Relaxed structures: Ti2Te3

Films of Ti2Te3 with (010) faces were cut to different thicknesses. Each has the bulk's composition, and bare surfaces. The in-plane lattice was held at the bulk's, and all atoms relaxed.

The (010) surface of Ti2Te3 (C2/m), 3.7 Å film, relaxed in r2SCAN:
20
Lattice="12.6217 -0.1406 0 -2.2674 10.2261 0 0 0 14.8734" pbc="T T F"
Te 10.44 0.218 4.914
Te -0.085 9.868 4.914
Te 9.064 4.009 6.074
Te 1.29 6.077 6.074
Ti 10.451 1.838 6.96
Ti -0.097 8.248 6.96
Te 4.672 2.729 7.072
Te 5.682 7.357 7.072
Ti 2.671 0.762 7.19
Ti 7.683 9.323 7.19
Ti 2.506 4.281 7.683
Ti 7.848 5.805 7.683
Te 0.505 2.314 7.802
Te 9.85 7.771 7.802
Ti 7.348 3.065 7.914
Ti 3.006 7.021 7.914
Te 8.734 0.893 8.799
Te 1.62 9.192 8.799
Te 7.359 4.685 9.959
Te 2.995 5.401 9.959

The (010) surface of Ti2Te3 (C2/m), 3.7 Å film, relaxed in PBEsol:
20
Lattice="12.2266 -0.0001 0 -2.083 10.1981 0 0 0 14.8734" pbc="T T F"
Te 10.342 0.281 5.031
Te -0.198 9.916 5.031
Te 8.998 4.161 6.137
Te 1.146 6.037 6.137
Ti 10.113 1.921 7.029
Te 4.582 2.8 7.012
Te 5.561 7.398 7.012
Ti 0.031 8.277 7.029
Ti 2.661 0.862 7.215
Ti 7.482 9.336 7.215
Ti 2.41 4.237 7.658
Ti 7.733 5.961 7.658
Ti 7.186 3.178 7.844
Ti 2.958 7.02 7.844
Te 0.49 2.299 7.861
Te 9.654 7.899 7.861
Te 8.301 0.938 8.737
Te 1.843 9.26 8.737
Te 6.957 4.817 9.842
Te 3.187 5.381 9.842

The (010) surface of Ti2Te3 (C2/m), 5.6 Å film, relaxed in r2SCAN:
30
Lattice="12.6217 -0.1406 0 -2.2674 10.2261 0 0 0 16.7468" pbc="T T F"
Te 9.261 3.496 6.076
Te 1.093 6.589 6.076
Te 4.182 2.561 6.198
Te 6.172 7.525 6.198
Te 11.091 0.066 6.401
Te -0.736 10.019 6.401
Ti 6.918 2.442 6.931
Ti 3.436 7.644 6.931
Ti 2.126 4.203 6.984
Ti 8.228 5.882 6.984
Te 7.861 0.44 8.373
Ti 2.665 1.287 8.373
Ti 10.306 1.703 8.373
Te 0.294 2.848 8.373
Te 6.493 4.539 8.373
Te 3.862 5.546 8.373
Te 10.06 7.237 8.373
Ti 0.048 8.383 8.373
Ti 7.689 8.799 8.373
Te 2.493 9.646 8.373
Ti 6.918 2.442 9.816
Ti 2.126 4.203 9.763
Ti 8.228 5.882 9.763
Ti 3.436 7.644 9.816
Te 11.091 0.066 10.346
Te -0.736 10.019 10.346
Te 4.182 2.561 10.549
Te 6.172 7.525 10.549
Te 9.261 3.496 10.671
Te 1.093 6.589 10.671

The (010) surface of Ti2Te3 (C2/m), 5.6 Å film, relaxed in PBEsol:
30
Lattice="12.2266 -0.0001 0 -2.083 10.1981 0 0 0 16.7468" pbc="T T F"
Te 9.236 3.688 6.167
Te 0.907 6.51 6.167
Te 4.187 2.598 6.279
Te 5.956 7.6 6.279
Te 10.752 0.151 6.442
Te -0.609 10.047 6.442
Ti 6.925 2.584 6.936
Ti 3.218 7.614 6.936
Ti 2.088 4.164 6.965
Ti 8.055 6.034 6.965
Te 7.597 0.5 8.373
Ti 2.619 1.393 8.373
Ti 9.938 1.895 8.373
Te 0.27 2.849 8.373
Te 6.392 4.654 8.373
Te 3.751 5.544 8.373
Te 9.874 7.349 8.373
Ti 0.206 8.303 8.373
Ti 7.525 8.805 8.373
Te 2.547 9.697 8.373
Ti 6.925 2.584 9.81
Ti 2.088 4.164 9.782
Ti 8.055 6.034 9.782
Ti 3.218 7.614 9.81
Te 10.752 0.151 10.305
Te -0.609 10.047 10.305
Te 4.187 2.598 10.468
Te 5.956 7.6 10.468
Te 9.236 3.688 10.579
Te 0.907 6.51 10.579

The (010) surface of Ti2Te3 (C2/m), 7.5 Å film, relaxed in r2SCAN:
40
Lattice="12.6217 -0.1406 0 -2.2674 10.2261 0 0 0 18.6202" pbc="T T F"
Te 9.477 3.819 5.895
Te 0.877 6.267 5.895
Te 10.855 0.222 6.008
Te -0.5 9.863 6.008
Te 4.491 2.592 6.106
Te 5.863 7.493 6.106
Ti 7.118 2.976 6.834
Ti 2.469 4.295 6.759
Ti 7.885 5.79 6.759
Ti 3.236 7.11 6.834
Ti 10.228 1.928 7.947
Ti 0.126 8.157 7.947
Ti 2.957 0.914 8.019
Ti 7.397 9.171 8.019
Te 0.811 2.838 8.245
Te 9.543 7.248 8.245
Te 7.725 0.977 8.503
Te 2.629 9.109 8.503
Te 6.644 4.679 8.756
Te 3.71 5.406 8.756
Te 11.155 0.223 9.864
Te -0.8 9.862 9.864
Te 10.074 3.925 10.117
Te 0.281 6.16 10.117
Te 4.366 2.205 10.375
Te 5.988 7.88 10.375
Ti 2.22 4.128 10.601
Ti 8.134 5.957 10.601
Ti 7.571 2.974 10.673
Ti 2.783 7.111 10.673
Ti 10.681 1.927 11.786
Ti -0.326 8.159 11.786
Ti 2.708 0.747 11.861
Ti 7.646 9.338 11.861
Te 0.686 2.45 12.514
Te 9.668 7.635 12.514
Te 6.944 4.68 12.612
Te 3.41 5.405 12.612
Te 8.322 1.083 12.725
Te 2.032 9.002 12.725

The (010) surface of Ti2Te3 (C2/m), 7.5 Å film, relaxed in PBEsol:
40
Lattice="12.2266 -0.0001 0 -2.083 10.1981 0 0 0 18.6202" pbc="T T F"
Te 9.427 4.035 6.185
Te 0.717 6.163 6.185
Te 10.739 0.298 6.352
Te 4.462 2.513 6.366
Te 5.681 7.685 6.366
Te -0.595 9.9 6.352
Ti 2.352 4.1 6.838
Ti 7.792 6.098 6.838
Ti 7.136 2.941 6.945
Ti 3.008 7.257 6.945
Ti 2.809 1.205 8.272
Ti 9.94 2.172 8.264
Te 0.593 2.829 8.305
Te 9.55 7.369 8.305
Ti 0.204 8.025 8.264
Ti 7.335 8.993 8.272
Te 7.528 0.876 8.499
Te 2.616 9.322 8.499
Te 6.503 4.787 8.633
Te 3.64 5.411 8.633
Te 10.795 0.312 9.987
Te -0.652 9.886 9.987
Te 9.77 4.223 10.122
Te 0.373 5.975 10.122
Te 4.478 2.27 10.315
Ti 2.263 3.894 10.348
Ti 7.881 6.304 10.348
Te 5.665 7.928 10.315
Ti 7.358 2.926 10.356
Ti 2.785 7.272 10.356
Ti 10.163 2.158 11.675
Ti -0.019 8.04 11.675
Ti 2.72 0.999 11.782
Ti 7.423 9.199 11.782
Te 0.609 2.586 12.254
Te 6.56 4.801 12.268
Te 3.584 5.397 12.268
Te 9.534 7.612 12.254
Te 7.872 1.064 12.436
Te 2.272 9.134 12.436
